Relaxed structures: CoCuSi2

Films of CoCuSi2 with (010) faces were cut to different thicknesses. Each has the bulk's composition, and bare surfaces. Indices refer to the conventional cell of the ordered crystal (Pmc21). The in-plane lattice was held at the bulk's, and all atoms relaxed.

The (010) surface of CoCuSi2 (Pmc21), 5.6 Å film, relaxed in PBEsol:
8
Lattice="5.18 0 0 0 3.3248 0 0 0 17.9261" pbc="T T F"
Cu 5.021 1.662 6.761
Si 3.442 0 7.177
Si 1.76 1.662 8.118
Co 0.136 0 8.571
Co 2.726 0 9.355
Si 4.35 1.662 9.808
Si 0.852 0 10.749
Cu 2.431 1.662 11.165

The (010) surface of CoCuSi2 (Pmc21), 11.3 Å film, relaxed in PBEsol:
16
Lattice="5.18 0 0 0 3.3248 0 0 0 23.5721" pbc="T T F"
Cu 4.988 1.662 6.783
Si 3.396 0 7.174
Si 1.725 1.662 8.15
Co 0.095 0 8.588
Co 2.695 0 9.353
Si 4.288 1.662 9.799
Si 0.931 0 10.72
Cu 2.602 1.662 11.435
Cu 0.012 1.662 12.137
Si 3.521 0 12.852
Si 1.698 1.662 13.773
Co 0.105 0 14.219
Co 2.685 0 14.984
Si 4.315 1.662 15.422
Si 0.806 0 16.398
Cu 2.398 1.662 16.789

The (010) surface of CoCuSi2 (Pmc21), 16.9 Å film, relaxed in PBEsol:
24
Lattice="5.18 0 0 0 3.3248 0 0 0 29.218" pbc="T T F"
Cu 4.975 1.662 6.779
Si 3.382 0 7.175
Si 1.712 1.662 8.15
Co 0.082 0 8.584
Co 2.681 0 9.354
Si 4.278 1.662 9.798
Si 0.916 0 10.721
Cu 2.591 1.662 11.434
Cu 0.002 1.662 12.148
Si 3.507 0 12.853
Si 1.688 1.662 13.784
Co 0.086 0 14.242
Co 2.676 0 14.976
Si 4.278 1.662 15.434
Si 0.917 0 16.365
Cu 2.592 1.662 17.07
Cu 0.001 1.662 17.784
Si 3.506 0 18.497
Si 1.688 1.662 19.42
Co 0.092 0 19.864
Co 2.672 0 20.634
Si 4.302 1.662 21.068
Si 0.792 0 22.043
Cu 2.385 1.662 22.439
